RbIn2 (Imma)

This crystal was built from CsHg2 (Imma) by replacing Hg by In, then replacing Cs by Rb.

How was it computed?
The DFT code relaxed the cell in r2SCAN, with the DFT code's soft PAW datasets, plane waves to 500 eV, Gaussian smearing of 0.1 eV. A copy was also relaxed with the hybrid HSE06, PBEsol and r2SCAN+D3(BJ)-ATM.

Computing times, on virtual CPUs of a shared Intel Xeon server
Method | k-points | One run
r2SCAN | 8×8×8 | 2.6 min on 1 CPU
PBEsol | 8×8×8 | 1.9 min on 1 CPU
r2SCAN+D3(BJ)-ATM | 8×8×8 | 1.8 min on 1 CPU
HSE06 | 7×7×7 | 66 s on 8 CPUs
One run is the wall time to compute the 6-atom cell from scratch, at fixed geometry with those k-points, plus any analysis of its bands, orbitals and charges, which differs between methods.

HSE06 tends to make a metal's bands too wide and its moments too large, so a GGA is often nearer to measurement. The density of states is a broadened average over interpolated bands, and can be 20% or more from the value at the Fermi level itself.

Where are the atoms?
The crystal is orthorhombic, Imma (No. 74), with a = 5.206 Å, b = 9.095 Å, c = 8.606 Å. Its sites are Rb 4e (0, 3/4, 0.085); In 8h (0, 0.082, 0.342).

What is known of its stability?
At 0 K, r2SCAN finds no imaginary vibration at the zone centre.

What does the calculation predict?
Property | r2SCAN | HSE06 | PBEsol | r2SCAN+D3(BJ)-ATM
Formation energy (eV/atom) | −0.235 | −0.129 | −0.128 | −0.235
Volume per atom (Å³) | 33.95 | 34.46 | 32.77 | 33.19
Bulk modulus (GPa) | n/a | 20 | 23 | n/a
Density of states at E_F (states/eV per atom) | 0.63 | 0.59 | 0.66 | 0.62
Shear modulus (GPa) | n/a | 10 | 11 | n/a
Debye temperature from elasticity (K) | n/a | 142 | 149 | n/a
Highest phonon at Γ (cm⁻¹) | 115 | 114 | 119 | n/a

It has no band gap in r2SCAN, and the states at the Fermi level are mainly In p. It has none in HSE06 either. The machine-learned potential PET-OMat-S has no result, as it relaxes the parent to another structure.